Cs2RbNbSe3Te (Cm)

Cs2RbNbSe3Te was built from Rb3NbSe3Te (R3m) by replacing 66.7% of the Rb by Cs in an ordered pattern.

r2SCAN: meta-GGA DFT (our DFT code), gave the structure
HSE06: hybrid DFT (VASP), relaxed for itself
PBEsol: plane-wave DFT (our DFT code), relaxed for itself

Computing times, on virtual CPUs of a shared AMD EPYC server
Method | k-points | One run
r2SCAN (our DFT code) | 4×4×4 | 1.8 min on 1 CPU
PBEsol (our DFT code) | 4×4×4 | 68 s on 1 CPU
DD-r2SCANH (VASP) | 3×3×3 | not given
HSE06 (VASP) | 2×2×2 | not given
One run is the wall time to compute the 8-atom cell from scratch, at fixed geometry with those k-points, plus any analysis of its bands, orbitals and charges, which differs between methods. One run of DD-r2SCANH (VASP) leaves out the run for its permittivity. Semilocal runs correct the energies, forces and stresses of HSE06 (VASP) for a coarse k-mesh, and a single run's time leaves them out.

Spin-orbit coupling is left out of the properties listed below, though the crystal holds Te. The HSE06 k-mesh is coarse, which can put its gap about 0.05 eV off.

data_Cs2RbNbSe3Te
_symmetry_space_group_name_H-M 'Cm'
_symmetry_Int_Tables_number 8
_cell_length_a 8.517
_cell_length_b 12.077
_cell_length_c 7.122
_cell_angle_alpha 90
_cell_angle_beta 115.48
_cell_angle_gamma 90
loop_
_atom_site_label
_atom_site_fract_x
_atom_site_fract_y
_atom_site_fract_z
Se1 0.2168 0.1614 0.3969
Se2 0.3967 0 0.0604
Cs1 0.0769 0.2175 0.8431
Rb1 0.8437 0 0.2802
Nb1 0.3763 0 0.3848
Te1 0.698 0 0.6967

At 0 K, r2SCAN finds no imaginary vibration at the zone centre, though the machine-learned potential MACE-MPA-0 finds a vibration that is very soft or unstable.

Property | r2SCAN | HSE06 | PBEsol
Band gap (eV) | 2.14 | 2.70 | 1.81
Formation energy (eV/atom) | −1.271 | −1.187 | −1.020
Volume per atom (Å³) | 41.34 | 41.99 | 38.86
Mean static permittivity | 7.8 | n/a | 8.6
Bulk modulus (GPa) | n/a | n/a | 13

In r2SCAN the gap is direct; the valence edge is mainly Se p and Te p; the conduction edge is mainly Nb d. The hybrid DD-r2SCANH in the program VASP disagrees on the band gap, giving 3.55 eV.